NbV2Ru6Zn3 (Immm)

NbV2Ru6Zn3 was derived from WRu2Zn (Fm-3m) by replacing W by Nb, then replacing 66.7% of the Nb by V in an ordered pattern.

How was it computed?
r2SCAN: meta-GGA DFT, gave the structure
HSE06: hybrid DFT, relaxed for itself
PBEsol: plane-wave DFT, relaxed for itself

Computing times, on virtual CPUs of a shared AMD EPYC server
Method | k-points | One run
r2SCAN | 8×8×8 | 2 min on 1 CPU
PBEsol | 8×8×8 | 72 s on 1 CPU
HSE06 | 8×8×8 | 77 s on 16 CPUs
HSE03 | 8×8×8 | 72 s on 16 CPUs
PBEsol+DMFT (w2dynamics) | 8×8×8 | not given
One run is the wall time to compute the 12-atom cell from scratch, at fixed geometry with those k-points, plus any analysis of its bands, orbitals and charges, which differs between methods. DMFT's k-points and times are for primitive cells, which can have fewer atoms, and one run covers its bands and all the iterations of its loop.

HSE06 tends to make a metal's bands too wide and its moments too large, so a GGA is often nearer to measurement. The density of states is a broadened average over interpolated bands, and can be 20% or more from the value at the Fermi level itself.

What does the calculation predict?
Formation energy (eV/atom): r2SCAN gives −0.296, HSE06 gives −0.380, PBEsol gives −0.210
Volume per atom (Å³): r2SCAN gives 13.67, HSE06 gives 13.55, PBEsol gives 13.48
Bulk modulus (GPa): r2SCAN gives 244, PBEsol gives 249
Density of states within 0.4 eV of E_F (states/eV per atom): r2SCAN gives 0.79, HSE06 gives 0.64, PBEsol gives 0.82
Shear modulus (GPa): r2SCAN gives 91, PBEsol gives 86

It has no band gap in r2SCAN, and the states at the Fermi level are mainly Ru d. It has none in HSE06 or HSE03 either. Dynamical mean-field theory (PBEsol+DMFT in w2dynamics; U = 3 eV and J = 0.48 eV on Nb d; U = 4.7 eV and J = 0.62 eV on Ru d; U = 4.9 eV and J = 0.64 eV on V d) describes the paramagnet at 600 K. Such results depend on U and J. The paramagnet is a Fermi liquid. It has a mass enhancement of 1.2 and no large unscreened d moment.

What is known of its stability?
At 0 K, PBEsol finds no imaginary vibration at the zone centre. Its r2SCAN energy of mixing from NbRu2Zn and VRu2Zn in the Fm-3m structure is +5 meV/atom.

Where are the atoms?
The crystal is orthorhombic (Immm). Its primitive cell in extended XYZ format, in Å:
12
Lattice="0 3.0142 3.0142 6.0246 0 0 -3.0123 3.0098 -6.024" pbc="T T T"
Zn 0 5.986 -2.972
Zn 3.012 3.011 -3.011
Zn 0 3.051 -0.036
Ru 1.472 1.541 1.473
Ru 1.576 4.518 -1.504
Ru 4.484 1.471 -1.471
Ru 4.553 1.541 1.473
Ru -1.576 4.518 -1.504
Ru 1.541 1.471 -1.471
V 0 0.02 -0.02
V 3.012 2.993 0.021
Nb 0 3.011 -3.011